Relaxed structures: Pb3Se2Te

Films of Pb3Se2Te with (110) faces were cut to different thicknesses. Each has the bulk's composition, and bare surfaces. Indices refer to the conventional cell of the ordered crystal (I4/mmm). On the cubic axes of the simpler crystal in which Se and Te aren't told apart, (110) is of the type {100}. The in-plane lattice was held at the bulk's, and all atoms relaxed.

Pb3Se2Te (I4/mmm), relaxed in PBEsol (VASP):
{"group": "I4/mmm", "cell": {"a": 4.407, "c": 18.64}, "sites": [["Pb", "2a", 0, 0, 0], ["Pb", "4e", 0, 0, 0.3282], ["Se", "4e", 0, 0, 0.1658], ["Te", "2b", 0, 0, 0.5]]}

The (110) surface of Pb3Se2Te (I4/mmm), 6.2 Å film, relaxed in PBEsol (VASP):
12
Lattice="6.2323 0 0 -3.1161 9.3201 0 0 0 16.1162" pbc="T T F"
Te 0 0 6.339
Se 3.116 3.073 6.617
Se 0 6.247 6.617
Pb 3.116 0 6.737
Pb 0 3.191 6.696
Pb 3.116 6.129 6.696
Pb 0 0 9.379
Pb 3.116 3.191 9.42
Pb 0 6.129 9.42
Se 0 3.073 9.499
Se 3.116 6.247 9.499
Te 3.116 0 9.777

The (110) surface of Pb3Se2Te (I4/mmm), 9.3 Å film, relaxed in PBEsol (VASP):
18
Lattice="6.2323 0 0 -3.1161 9.3201 0 0 0 19.2324" pbc="T T F"
Te 0 0 6.398
Pb 3.116 0 6.512
Se 3.116 3.093 6.607
Se 0 6.227 6.607
Pb 0 3.216 6.69
Pb 3.116 6.104 6.69
Pb 0 0 9.616
Te 3.116 0 9.616
Se 0 3.078 9.616
Pb 3.116 3.17 9.616
Pb 0 6.15 9.616
Se 3.116 6.242 9.616
Pb 0 3.216 12.542
Pb 3.116 6.104 12.542
Se 3.116 3.093 12.626
Se 0 6.227 12.626
Pb 3.116 0 12.72
Te 0 0 12.834

The (110) surface of Pb3Se2Te (I4/mmm), 12.5 Å film, relaxed in PBEsol (VASP):
24
Lattice="6.2323 0 0 -3.1161 9.3201 0 0 0 22.3487" pbc="T T F"
Te 0 0 6.257
Pb 3.116 0 6.565
Se 3.116 3.084 6.628
Se 0 6.236 6.628
Pb 0 3.193 6.712
Pb 3.116 6.127 6.712
Pb 0 0 9.391
Pb 3.116 3.188 9.511
Pb 0 6.132 9.511
Te 3.116 0 9.633
Se 0 3.069 9.572
Se 3.116 6.251 9.572
Te 0 0 12.716
Se 3.116 3.069 12.777
Pb 0 3.188 12.837
Pb 3.116 6.132 12.837
Se 0 6.251 12.777
Pb 3.116 0 12.958
Pb 3.116 3.193 15.637
Pb 0 6.127 15.637
Se 0 3.084 15.721
Se 3.116 6.236 15.721
Pb 0 0 15.784
Te 3.116 0 16.092
